Relaxed structures: SnTe

In SnTe, one Te atom in 16 was replaced by S, Ge or I. All runs used one cell of 32 atoms, in which the atoms and the lattice relaxed.

SnTe (Fm-3m), relaxed in r2SCAN+SOC:
{"group": "Fm-3m", "cell": {"a": 6.371}, "sites": [["Sn", "4a", 0, 0, 0], ["Te", "4b", 0, 0, 0.5]]}

SnTe (Fm-3m), relaxed in CAM-B3LYP:
{"group": "Fm-3m", "cell": {"a": 6.455}, "sites": [["Sn", "4a", 0, 0, 0], ["Te", "4b", 0, 0, 0.5]]}

S substituting for Te in SnTe (Fm-3m), 1 in 16, relaxed in r2SCAN (doubtful: the cells may differ in a second way, such as a distortion that only some of them made, so their differences needn't come from the stated change):
{"group": "R3m", "cell": {"a": 17.869, "c": 11.299}, "sites": [["S", "3a", 0, 0, 0.5359], ["Sn", "3a", 0, 0, 0.9908], ["Sn", "9b", 0.0763, 0.1525, 0.651], ["Sn", "9b", 0.1668, 0.3337, 0.3219], ["Sn", "9b", 0.1679, 0.0839, 0.3198], ["Sn", "18c", 0.0007, 0.2522, 0.99], ["Te", "9b", 0.0839, 0.1677, 0.1724], ["Te", "9b", 0.1679, 0.0839, 0.8442], ["Te", "9b", 0.1679, 0.3357, 0.8442], ["Te", "18c", 0.0855, 0.4187, 0.1757]]}

S substituting for Te in SnTe (Fm-3m), 1 in 16, relaxed in r2SCAN+SOC (doubtful: the cells may differ in a second way, such as a distortion that only some of them made, so their differences needn't come from the stated change):
{"group": "R3m", "cell": {"a": 17.86, "c": 11.345}, "sites": [["S", "3a", 0, 0, 0.037], ["Sn", "3a", 0, 0, 0.4905], ["Sn", "9b", 0.0764, 0.1528, 0.1511], ["Sn", "9b", 0.1669, 0.3338, 0.8211], ["Sn", "9b", 0.1675, 0.0838, 0.8198], ["Sn", "18c", 0.0003, 0.252, 0.4898], ["Te", "9b", 0.0839, 0.1677, 0.6737], ["Te", "9b", 0.1678, 0.3356, 0.3456], ["Te", "9b", 0.1679, 0.0839, 0.3457], ["Te", "18c", 0.0857, 0.4189, 0.6772]]}

S substituting for Te in SnTe (Fm-3m), 1 in 16, relaxed in HSE06 (doubtful: the cells may differ in a second way, such as a distortion that only some of them made, so their differences needn't come from the stated change):
{"group": "R3m", "cell": {"a": 17.832, "c": 11.256}, "sites": [["S", "3a", 0, 0, 0.5361], ["Sn", "3a", 0, 0, 0.9906], ["Sn", "9b", 0.0763, 0.1526, 0.6522], ["Sn", "9b", 0.1669, 0.3337, 0.3215], ["Sn", "9b", 0.1684, 0.0842, 0.3206], ["Sn", "18c", 0.0011, 0.2524, 0.9907], ["Te", "9b", 0.0839, 0.1678, 0.172], ["Te", "9b", 0.1676, 0.0838, 0.8435], ["Te", "9b", 0.1677, 0.3355, 0.8439], ["Te", "18c", 0.0853, 0.4184, 0.1749]]}

Ge substituting for Te in SnTe (Fm-3m), 1 in 16, relaxed in r2SCAN:
{"group": "Im-3m", "cell": {"a": 12.629}, "sites": [["Ge", "2a", 0, 0, 0], ["Sn", "8c", 0.25, 0.25, 0.25], ["Sn", "12d", 0, 0.25, 0.5], ["Sn", "12e", 0, 0, 0.2317], ["Te", "6b", 0, 0, 0.5], ["Te", "24h", 0, 0.2497, 0.2497]]}

Ge substituting for Te in SnTe (Fm-3m), 1 in 16, relaxed in PBEsol:
{"group": "Im-3m", "cell": {"a": 12.484}, "sites": [["Ge", "2a", 0, 0, 0], ["Sn", "8c", 0.25, 0.25, 0.25], ["Sn", "12d", 0, 0.25, 0.5], ["Sn", "12e", 0, 0, 0.2331], ["Te", "6b", 0, 0, 0.5], ["Te", "24h", 0, 0.2499, 0.2499]]}

Ge substituting for Te in SnTe (Fm-3m), 1 in 16, relaxed in r2SCAN+SOC:
{"group": "Im-3m", "cell": {"a": 12.626}, "sites": [["Ge", "2a", 0, 0, 0], ["Sn", "8c", 0.25, 0.25, 0.25], ["Sn", "12d", 0, 0.25, 0.5], ["Sn", "12e", 0, 0, 0.2309], ["Te", "6b", 0, 0, 0.5], ["Te", "24h", 0, 0.2496, 0.2496]]}

Ge substituting for Te in SnTe (Fm-3m), 1 in 16, relaxed in HSE06:
{"group": "Im-3m", "cell": {"a": 12.587}, "sites": [["Ge", "2a", 0, 0, 0], ["Sn", "8c", 0.25, 0.25, 0.25], ["Sn", "12d", 0, 0.25, 0.5], ["Sn", "12e", 0, 0, 0.2318], ["Te", "6b", 0, 0, 0.5], ["Te", "24h", 0, 0.2497, 0.2497]]}

I substituting for Te in SnTe (Fm-3m), 1 in 16, relaxed in r2SCAN:
{"group": "Im-3m", "cell": {"a": 12.791}, "sites": [["I", "2a", 0, 0, 0], ["Sn", "8c", 0.25, 0.25, 0.25], ["Sn", "12d", 0, 0.25, 0.5], ["Sn", "12e", 0, 0, 0.2598], ["Te", "6b", 0, 0, 0.5], ["Te", "24h", 0, 0.25, 0.25]]}

I substituting for Te in SnTe (Fm-3m), 1 in 16, relaxed in r2SCAN+SOC:
{"group": "Im-3m", "cell": {"a": 12.788}, "sites": [["I", "2a", 0, 0, 0], ["Sn", "8c", 0.25, 0.25, 0.25], ["Sn", "12d", 0, 0.25, 0.5], ["Sn", "12e", 0, 0, 0.2599], ["Te", "6b", 0, 0, 0.5], ["Te", "24h", 0, 0.2501, 0.2501]]}

I substituting for Te in SnTe (Fm-3m), 1 in 16, relaxed in HSE06:
{"group": "Im-3m", "cell": {"a": 12.749}, "sites": [["I", "2a", 0, 0, 0], ["Sn", "8c", 0.25, 0.25, 0.25], ["Sn", "12d", 0, 0.25, 0.5], ["Sn", "12e", 0, 0, 0.2597], ["Te", "6b", 0, 0, 0.5], ["Te", "24h", 0, 0.2501, 0.2501]]}
